Crystal record: LiTlSSe (Cc)

The starting structure is a calculated one from the Open Quantum Materials Database.

How was it computed?
Structure relaxed by HSE06 in our DFT code. Relaxed separately: r2SCAN (our DFT code) and the machine-learned potential PET-OMat-S.

Computing times, on virtual CPUs of a shared AMD EPYC server
Method | k-points | One run
HSE06 (our DFT code) | 5×5×4 | 94 s on 2 CPUs
r2SCAN (our DFT code) | 5×5×4 | 67 s on 1 CPU
TASK (VASP) | 5×5×4 | not given
r2SCANh (our DFT code) | 3×3×2 | 71 s on 1 CPU
PET-OMat-S | n/a | under 1 s on 1 CPU
One run is the wall time to compute the 8-atom cell from scratch, at fixed geometry with those k-points, plus any analysis of its bands, orbitals and charges, which differs between methods. Semilocal runs correct the energies, forces and stresses of r2SCANh (our DFT code) for a coarse k-mesh, and a single run's time leaves them out.

Spin-orbit coupling is left out of the properties listed below, though the crystal holds Tl. The formation energy's elemental references include the S8 molecule.

What does the calculation predict?
Property | HSE06 | r2SCAN | PET-OMat-S
Band gap (eV) | 1.83 | 1.28 | n/a
Formation energy (eV/atom) | −0.720 | −0.760 | −0.630
Volume per atom (Å³) | 25.39 | 25.50 | 26.24
Bulk modulus (GPa) | n/a | n/a | 30
Harmonic-mean electron mass (m_e) | n/a | 0.247 | n/a
Harmonic-mean hole mass (m_e) | n/a | 0.46 | n/a

In HSE06 the gap is direct. TASK in the program VASP disagrees on the harmonic-mean electron mass, giving 0.403 m_e. LAK in the program VASP has no result, as its relaxation didn't settle in 14 steps.

What is known of its stability?
At 0 K, HSE06 finds no imaginary vibration at the zone centre.

Where are the atoms?
{"space_group": "Cc (No. 9)", "abc_angstrom": [8.322, 8.322, 7.168], "angles": [90, 125.08, 90], "sites": [["Li", "4a", 0.4999, 0.6398, 0.0005], ["S", "4a", 0.3574, 0.1285, 0.2496], ["Se", "4a", 0.3718, 0.6139, 0.2499], ["Tl", "4a", 0.4835, 0.1224, 0.9995]]}

Li has 2 S at 2.43 to 2.44 and 2 Se at 2.56 to 2.57 Å; Tl has 2 S at 2.55 and 2 Se at 2.64 to 2.65 Å.